Si6H18F2N2Pd (C2/m)

This crystal was built from C6H18Cl2N2Pd (C2/m) by replacing Cl by F, then replacing C by Si.

Our DFT code relaxed the cell in r2SCAN+rVV10, with our DFT code's soft PAW datasets, plane waves to 500 eV, Gaussian smearing of 0.02 eV. That geometry also served for the hybrid HSE06 (VASP). A copy was also relaxed with rVV10 (our DFT code).

Computing times, on virtual CPUs of a shared AMD EPYC server
Method | k-points | One run
r2SCAN+rVV10 (our DFT code) | 3×3×2 | 34 s on 1 CPU
r2SCAN+rVV10 (VASP) | 3×3×2 | not given
rVV10 (our DFT code) | 3×3×2 | 27 s on 1 CPU
mBEEF (VASP) | 3×3×2 | not given
r2SCAN+rVV10+SOC (our DFT code) | 3×3×2 | 32 s on 2 CPUs
r2SCANh (VASP) | 2×2×1 | not given
HSE06 (VASP) | 2×2×1 | not given
HSE06+BSE (VASP) | 4×4×3 | not given
One run is the wall time to compute the 29-atom cell from scratch, at fixed geometry with those k-points, plus any analysis of its bands, orbitals and charges, which differs between methods. The time of a method with +BSE in its name includes its semilocal bands and screening, but not the run whose gap it borrows.

An atom moved by 1.0 Å as the cell relaxed, so its bonds may not be those that it was built with. A machine-learned potential finds that this structure, once disturbed, distorts and gains at least 20 meV per atom. The HSE06 k-mesh misses a band edge, which was reached by a step of 0.23 eV along the r2SCAN+rVV10 bands. A review of the runs doubts the band gap from HSE06 (VASP), as the step to a band edge, which was taken from another method's bands, may not hold here.

data_Si6H18F2N2Pd
_symmetry_space_group_name_H-M 'C2/m'
_symmetry_Int_Tables_number 12
_cell_length_a 9.486
_cell_length_b 7.871
_cell_length_c 8.88
_cell_angle_alpha 90
_cell_angle_beta 92.13
_cell_angle_gamma 90
loop_
_atom_site_label
_atom_site_fract_x
_atom_site_fract_y
_atom_site_fract_z
H1 0.2575 0.3958 0.0907
H2 0.0321 0.1543 0.6682
H3 0.1039 0.3478 0.4204
H4 0.4332 0 0.2034
H5 0.2119 0.1529 0.2148
Si1 0.1204 0 0.6881
Si2 0.3128 0 0.5315
Si3 0.2913 0 0.2679
N1 0.8169 0 0.1191
F1 0 0.2491 0
Pd1 0 0 0

Method | Band gap (eV) | Formation energy (eV/atom) | Volume per atom (Å³) | Harmonic-mean electron mass (m_e)
r2SCAN+rVV10 | 2.52 | −0.246 | 11.42 | 1.322
HSE06 | 4.21 | n/a | n/a | n/a
rVV10 | 1.99 | −0.241 | 11.57 | 1.425

In r2SCAN+rVV10 the gap is direct; the valence edge is mainly Pd d and F p. PBEsol+DMFT in the program w2dynamics has no result, as its Monte Carlo chains stayed in different states. Excitons were added by the Bethe-Salpeter equation (HSE06+BSE, in VASP), on r2SCAN bands moved rigidly to the gap of HSE06. In tests, such excitons' binding energies lay 10 to 90% above those of published calculations. The ions are held still. In a polar crystal their screening weakens the real binding, at times severalfold if it is well under 1 eV. In HSE06+BSE, the lowest direct exciton's binding energy is 3.42 eV. The binding energy counts from the smallest direct gap, and that exciton is dark or weak.